CuSbF4 (Cmmm)

The starting structure is that of CoF2 (P4_2/mnm), with Co replaced by equal parts of Cu and Sb in one ordered arrangement.

How was it computed?
We optimised the atoms and lattice with plane-wave PBEsol in GPAW, keeping the symmetry. For comparison we relaxed it with the machine-learned potential PET-MAD-S 1.6 and PBE+rVV10L (VASP).

Computing times, on virtual CPUs of a shared server
Method | k-points | One run
PBEsol (GPAW) | 7×7×10 | 2.8 min on 2 CPUs
PBE+rVV10L (VASP) | 7×7×10 | not given
SCAN (VASP) | 7×7×10 | not given
PET-MAD-S 1.6 | n/a | under 1 s on 1 CPU
One run is the wall time to compute the 6-atom cell from scratch, at fixed geometry with those k-points, plus any analysis of its bands, orbitals and charges, which differs between methods.

A machine-learned potential finds that this structure, once disturbed, distorts and gains at least 127 meV per atom. The density of states is a broadened average over interpolated bands, and can be 20% or more from the value at the Fermi level itself. The orbitals' densities at the program's own Fermi level add up to more than the PBEsol density of states. Two such values in three are over 10% too low, and some by half.

Where are the atoms?
The crystal is orthorhombic (Cmmm). Its primitive cell in POSCAR format:
CuSbF4
1.0
3.4705 -3.5748 0
3.4705 3.5748 0
0 0 3.5637
F Cu Sb
4 1 1
Direct
0.6999 0.3001 0
0.3001 0.6999 0
0.1901 0.1901 0.5
0.8099 0.8099 0.5
0 0 0
0.5 0.5 0.5

What does the calculation predict?
Property | PBEsol | PET-MAD-S 1.6 | PBE+rVV10L
Formation energy (eV/atom) | −1.663 | −1.839 | −1.751
Volume per atom (Å³) | 14.74 | 14.94 | 15.16
Density of states at E_F (states/eV per atom) | 0.37 | n/a | 0.46
Highest phonon at Γ (cm⁻¹) | n/a | 413 | n/a

It has no band gap in PBEsol, and the states at the Fermi level are mainly Cu d.

What is known of its stability?
At 0 K, local-orbital PW91 in the program SIESTA finds it unstable, with imaginary vibration at the zone centre (down to 64i cm⁻¹).